Relaxed structures: SnGeSSe

Sheets with different numbers of (001) layers were taken from layered SnGeSSe, stacked as in the bulk. Indices refer to the conventional cell of the ordered crystal (Pm). Each sheet stands free in vacuum, and its atoms and in-plane lattice relaxed.

SnGeSSe (Pm), relaxed in rev-vdW-DF2 (Quantum ESPRESSO):
{"group": "Pm", "cell": {"a": 4.417, "b": 3.939, "c": 11.111, "beta": 90.27}, "sites": [["Ge", "1b", 0.1119, 0.5, 0.8645], ["Ge", "1b", 0.3554, 0.5, 0.3828], ["S", "1a", 0.006, 0, 0.3611], ["S", "1b", 0.0284, 0.5, 0.6495], ["Se", "1a", 0.4986, 0, 0.8577], ["Se", "1b", 0.469, 0.5, 0.1586], ["Sn", "1a", 0.6281, 0, 0.6073], ["Sn", "1a", 0.9026, 0, 0.1185]]}

A sheet of SnGeSSe (Pm), 1 layer, relaxed in rev-vdW-DF2 (Quantum ESPRESSO):
4
Lattice="3.946 0 0 0 4.4645 0 0 0 15.9466" pbc="T T F"
Sn 0 4.048 6.616
Se 1.973 2.086 6.894
S 0 4.446 9.189
Ge 1.973 1.572 9.382

A sheet of SnGeSSe (Pm), 2 layers, relaxed in rev-vdW-DF2 (Quantum ESPRESSO):
8
Lattice="3.9547 0 0 0 4.4038 0 0 0 21.2785" pbc="T T F"
Sn 0 4.043 6.575
Se 1.977 2.101 6.924
S 0 0.008 9.171
Ge 1.977 1.558 9.446
Sn 0 2.665 11.991
S 1.977 0.058 12.318
Ge 1.977 0.411 14.72
Se 0 2.143 14.705
